Relaxed structures: YCu

The outermost plane of Y on both faces of a (110) film of YCu was replaced by Sc, Zn or Zr. The film has 6 atoms in its cell. They relaxed, at the in-plane lattice that an earlier step gave it.

A (110) film of YCu, about 7 Å thick, with Zn for the outermost Y, relaxed in PBE (VASP):
6
Lattice="3.481 0 0 0 4.9228 0 0 0 17.9126" pbc="T T F"
Cu 0 2.461 6.755
Zn 1.74 0 7.016
Cu 0 0 8.956
Y 1.74 2.461 8.956
Zn 1.74 0 10.896
Cu 0 2.461 11.157

A (110) film of YCu, about 7 Å thick, with Zr for the outermost Y, spin-polarized, relaxed in PBE (VASP):
6
Lattice="3.481 0 0 0 4.9228 0 0 0 17.9126" pbc="T T F"
Cu 0 2.461 6.694
Zr 1.74 0 6.762
Cu 0 0 8.956
Y 1.74 2.461 8.956
Zr 1.74 0 11.151
Cu 0 2.461 11.219
